Sn4SiGe3O16 (Imm2)

This crystal was modelled from SnGeO4 (P2/m; itself made from SnO2 by substitution) by rearranging the Ge and Sn atoms into a pattern of space group Immm, then replacing 25% of the Ge by Si in an ordered pattern.

The geometry is from PBE (420 eV cutoff) under symmetry constraints. Single-point runs followed with the hybrid HSE06. Values from r2SCAN+rVV10 follow a separate relaxation.

Computing times, on virtual CPUs of a shared Intel Xeon (Granite Rapids) server
Method | k-points | One run
PBE | 3×3×3 | 2.2 min on 1 CPU
r2SCAN+rVV10 | 3×3×3 | 70 s on 1 CPU
HSE06 | 2×2×2 | 3.8 min on 2 CPUs
One run is the wall time to compute the 24-atom cell from scratch, at fixed geometry with those k-points, plus any analysis of its bands, orbitals and charges, which differs between methods.

data_Sn4SiGe3O16
_symmetry_space_group_name_H-M 'Imm2'
_symmetry_Int_Tables_number 44
_cell_length_a 6.581
_cell_length_b 6.589
_cell_length_c 12.148
_cell_angle_alpha 90
_cell_angle_beta 90
_cell_angle_gamma 90
loop_
_atom_site_label
_atom_site_fract_x
_atom_site_fract_y
_atom_site_fract_z
O1 0 0.309 0.4808
O2 0 0.3249 0.2574
O3 0 0.3006 0.0128
O4 0 0.3077 0.7489
O5 0.2011 0 0.8832
O6 0.1946 0 0.6156
O7 0.1902 0 0.3826
O8 0.189 0 0.1183
Si1 0 0.5 0.3745
Ge1 0 0.5 0.1289
Sn1 0.5 0 0.3825
Sn2 0.5 0 0.1148
Ge2 0 0 0.0003
Sn3 0 0 0.7511
Ge3 0 0 0.4977
Sn4 0 0 0.2508

Property | Method and value
Band gap (eV) | PBE gives 0.99, HSE06 gives 2.76, r2SCAN+rVV10 gives 2.17
Formation energy (eV/atom) | PBE gives −1.652, r2SCAN+rVV10 gives −1.980
Volume per atom (Å³) | PBE gives 10.97, r2SCAN+rVV10 gives 10.44
Harmonic-mean electron mass (m_e) | PBE gives 0.200, r2SCAN+rVV10 gives 0.250

In PBE the gap is direct in this ordered cell; the valence edge is mainly O p; the conduction edge is mainly O s, Sn s and Ge s.

At 0 K, PBE finds it unstable, with imaginary vibration at the zone centre (down to 102i cm⁻¹).